Na6CdBr8 (Fm-3m)

This crystal was modelled from Na6CdCl8 (Fm-3m) by replacing Cl by Br.

We optimised the atoms and lattice with plane-wave PBEsol in our DFT code, keeping the symmetry. We then ran the hybrid HSE06 (VASP) on the result. For comparison we relaxed it with the machine-learned potential PET-OMAD-S and r2SCAN+D3(BJ) (our DFT code).

Computing times, on virtual CPUs of a shared Intel Xeon (Granite Rapids) server
Method | k-points | One run
PBEsol (our DFT code) | 4×4×4 | 36 s on 1 CPU
r2SCAN+D3(BJ) (our DFT code) | 4×4×4 | 55 s on 2 CPUs
HSE06 (VASP) | 2×2×2 | not given
PET-OMAD-S | n/a | under 1 s on 1 CPU
One run is the wall time to compute the 15-atom cell from scratch, at fixed geometry with those k-points, plus any analysis of its bands, orbitals and charges, which differs between methods.

The formation energy's elemental references include the Br2 molecule.

data_Na6CdBr8
_symmetry_space_group_name_H-M 'Fm-3m'
_symmetry_Int_Tables_number 225
_cell_length_a 11.826
_cell_length_b 11.826
_cell_length_c 11.826
_cell_angle_alpha 90
_cell_angle_beta 90
_cell_angle_gamma 90
loop_
_atom_site_label
_atom_site_fract_x
_atom_site_fract_y
_atom_site_fract_z
Na1 0 0.25 0.25
Br1 0 0 0.2351
Br2 0.25 0.25 0.25
Cd1 0 0 0

Na has 6 Br at 2.96 Å; Cd has 6 Br at 2.78 Å.

Property | PBEsol | HSE06 | PET-OMAD-S | r2SCAN+D3(BJ)
Band gap (eV) | 3.34 | 4.68 | n/a | 3.98
Formation energy (eV/atom) | −1.544 | n/a | −1.528 | −1.823
Volume per atom (Å³) | 27.56 | n/a | 27.72 | 26.91
Mean static permittivity | 6.4 | n/a | n/a | n/a
Bulk modulus (GPa) | 18 | n/a | 17 | 21
Harmonic-mean electron mass (m_e) | 0.380 | n/a | n/a | 0.432
Mean electronic permittivity | 3.06 | n/a | n/a | n/a
Shear modulus (GPa) | 10 | n/a | 10 | 13

In PBEsol the gap is direct; the valence edge is mainly Br p.

At 0 K, PBEsol finds no imaginary vibration at the zone centre.